Magnetic moments of EuMoBC (Pnma)

The starting structure is that of DyMoC2 (Pnma), with Dy replaced by Eu, and the C on one of its sites replaced by B.

Method
VASP relaxed the atoms and the lattice in PBE+U, with PBE PAW potentials (B, C, Mo_pv, Eu), a 520 eV cutoff, Gaussian smearing of 0.1 eV, U = 6 eV on Eu f and 5×7×3 k-points along the computed cell's own vectors. The spins are collinear and spin–orbit coupling is left out, so no moment has an orbital part. An atom's moment is the part within a sphere round it, so the atoms' moments needn't add up to the cell's. In a test, a search of spin orders like the one below ended with antiparallel spins for three in four known antiferromagnets, and with parallel ones for seven in eight ferromagnets.

Computing times, on virtual CPUs of a shared Intel Xeon server
Method | k-points | Work | Runs | Total CPU time
PBE+U (VASP) | 5×7×3 | 1 cell of 16 atoms, relaxed | 6 | 7 h
A total includes any relaxation, mostly from another method's geometry, and further runs for band edges, spin states, other properties or references, whose cells and meshes can differ.

The atoms moved far, or the cell changed much in shape, as it relaxed. So its bonds may not be those of the starting structure. The PBE+U formation energy is against the pure elements, each relaxed by the same method, and has no fitted corrections. In a test on known compounds, such values lay typically 0.05 eV per atom from measured enthalpies, and over 0.18 in one case of ten.

Structure
The crystal is orthorhombic, Pnma (No. 62), with a = 5.809 Å, b = 4.086 Å, c = 10.493 Å. These and the sites are of the conventional cell, and the computed one has 16 atoms.

Element | Site | Position | Spin moment in PBE+U (μB)
B | 4c | 0.1483, 1/4, 0.4365 | −0.01
C | 4c | 0.1582, 1/4, 0.7522 | −0.02
Mo | 4c | 0.0740, 3/4, 0.3833 | −0.02
Eu | 4c | 0.0944, 1/4, 0.1411 | 6.64

Results
Property | Method and value
Net spin moment of the 16-atom cell | PBE+U gives 27.81 μB
Formation energy | PBE+U gives 0.097 eV/atom
Volume | PBE+U gives 15.57 Å³ per atom

In PBE+U the state given has parallel spins, and no gap or one of under 0.1 eV. Its spins started with sizes of 7 μB on Eu. The crystal was first relaxed from a start with parallel spins, and two other patterns of signs were then tried at that geometry. The first state is the one given. The nearest other had antiparallel spins that cancel, and lay within 1 meV per atom of Eu of it, above or below. So small a difference leaves the true order open. The relaxation kept the symmetry of the atoms and their starting spins. Any distortions of under 0.02 Å were then averaged out.

As the formation energy is positive, the crystal is unstable against its elements in this method.